Relaxed structures: Ga2AsSb

In Ga2AsSb, one As atom in 9 (site 3 of 3) was replaced by P, S or Se. All runs used one cell of 36 atoms, in which the atoms and the lattice relaxed.

P substituting for As (site 3 of 3) in Ga2AsSb (P3m1), 1 in 9, relaxed in PBEsol (VASP):
{"group": "P31m", "cell": {"a": 7.18, "c": 20.506}, "sites": [["As", "1a", 0, 0, 0.2884], ["As", "2b", "1/3", "2/3", 0.2894], ["As", "2b", "1/3", "2/3", 0.6217], ["As", "3c", 0, 0.666, 0.1317], ["Ga", "1a", 0, 0, 0.1678], ["Ga", "1a", 0, 0, 0.5056], ["Ga", "1a", 0, 0, 0.8367], ["Ga", "2b", "1/3", "2/3", 0.1688], ["Ga", "2b", "1/3", "2/3", 0.5019], ["Ga", "2b", "1/3", "2/3", 0.8342], ["Ga", "3c", 0, 0.6653, 0.0123], ["Ga", "3c", 0, 0.6678, 0.3253], ["Ga", "3c", 0, 0.6759, 0.6566], ["P", "1a", 0, 0, 0.6215], ["Sb", "1a", 0, 0, 0.9645], ["Sb", "2b", "1/3", "2/3", 0.9626], ["Sb", "3c", 0, 0.6689, 0.4549], ["Sb", "3c", 0, 0.669, 0.7866]]}

S substituting for As (site 3 of 3) in Ga2AsSb (P3m1), 1 in 9, relaxed in PBEsol (VASP):
{"group": "P31m", "cell": {"a": 7.223, "c": 20.438}, "sites": [["As", "1a", 0, 0, 0.2879], ["As", "2b", "1/3", "2/3", 0.2897], ["As", "2b", "1/3", "2/3", 0.6204], ["As", "3c", 0, 0.6656, 0.1316], ["Ga", "1a", 0, 0, 0.1664], ["Ga", "1a", 0, 0, 0.5038], ["Ga", "1a", 0, 0, 0.8374], ["Ga", "2b", "1/3", "2/3", 0.1681], ["Ga", "2b", "1/3", "2/3", 0.5003], ["Ga", "2b", "1/3", "2/3", 0.8343], ["Ga", "3c", 0, 0.6625, 0.659], ["Ga", "3c", 0, 0.665, 0.0114], ["Ga", "3c", 0, 0.6687, 0.324], ["S", "1a", 0, 0, 0.623], ["Sb", "1a", 0, 0, 0.9656], ["Sb", "2b", "1/3", "2/3", 0.9632], ["Sb", "3c", 0, 0.6686, 0.4551], ["Sb", "3c", 0, 0.6694, 0.7882]]}

Se substituting for As (site 3 of 3) in Ga2AsSb (P3m1), 1 in 9, relaxed in PBEsol (VASP):
{"group": "P31m", "cell": {"a": 7.238, "c": 20.486}, "sites": [["As", "1a", 0, 0, 0.2883], ["As", "2b", "1/3", "2/3", 0.2887], ["As", "2b", "1/3", "2/3", 0.6206], ["As", "3c", 0, 0.6664, 0.1316], ["Ga", "1a", 0, 0, 0.167], ["Ga", "1a", 0, 0, 0.4988], ["Ga", "1a", 0, 0, 0.8361], ["Ga", "2b", "1/3", "2/3", 0.1674], ["Ga", "2b", "1/3", "2/3", 0.5004], ["Ga", "2b", "1/3", "2/3", 0.8361], ["Ga", "3c", 0, 0.6521, 0.6606], ["Ga", "3c", 0, 0.6665, 0.0116], ["Ga", "3c", 0, 0.6672, 0.3231], ["Sb", "1a", 0, 0, 0.9646], ["Sb", "2b", "1/3", "2/3", 0.9645], ["Sb", "3c", 0, 0.6657, 0.454], ["Sb", "3c", 0, 0.6667, 0.7893], ["Se", "1a", 0, 0, 0.6233]]}
